Crystal record: Au2Cu4MgZn (C222)

Au2Cu4MgZn was derived from AuCu2Zn (I-4m2) by replacing 50% of the Zn by Mg in an ordered pattern.

r2SCAN: meta-GGA DFT (our DFT code), gave the structure
HSE06: hybrid DFT (our DFT code), relaxed for itself
PET-MAD-S 1.6: machine-learned potential, relaxed for itself

Computing times, on virtual CPUs of a shared AMD EPYC server
Method | k-points | One run
r2SCAN (our DFT code) | 12×12×10 | 2.5 min on 2 CPUs
OFR2 (VASP) | 12×12×10 | not given
r2SCAN+SOC (our DFT code) | 12×12×10 | 3.4 min on 16 CPUs
HSE06 (our DFT code) | 10×10×8 | 91 s on 16 CPUs
PET-MAD-S 1.6 | n/a | under 1 s on 1 CPU
One run is the wall time to compute the 8-atom cell from scratch, at fixed geometry with those k-points, plus any analysis of its bands, orbitals and charges, which differs between methods.

HSE06 tends to make a metal's bands too wide and its moments too large, so a GGA is often nearer to measurement. The density of states is a broadened average over interpolated bands, and can be 20% or more from the value at the Fermi level itself.

data_Au2Cu4MgZn
_symmetry_space_group_name_H-M 'C222'
_symmetry_Int_Tables_number 21
_cell_length_a 5.398
_cell_length_b 7.629
_cell_length_c 5.415
_cell_angle_alpha 90
_cell_angle_beta 90
_cell_angle_gamma 90
loop_
_atom_site_label
_atom_site_fract_x
_atom_site_fract_y
_atom_site_fract_z
Cu1 0.25 0.25 0.7432
Cu2 0 0.5 0.5
Cu3 0 0 0
Mg1 0 0.5 0
Zn1 0 0 0.5
Au1 0.25 0.25 0.2512

Property | r2SCAN | HSE06 | PET-MAD-S 1.6
Formation energy (eV/atom) | −0.161 | −0.198 | −0.167
Volume per atom (Å³) | 13.94 | 14.36 | 13.96
Bulk modulus (GPa) | 133 | n/a | 117
Density of states within 0.4 eV of E_F (states/eV per atom) | 0.28 | 0.24 | n/a
Shear modulus (GPa) | 36 | n/a | 41
Debye temperature from elasticity (K) | 254 | n/a | 268

It has no band gap in r2SCAN. It has none in HSE06 either.

At 0 K, PBEsol in our DFT code finds no imaginary vibration at the zone centre. Its r2SCAN energy of mixing from AuCu2Zn and AuCu2Mg in the I-4m2 structure is +5 meV/atom.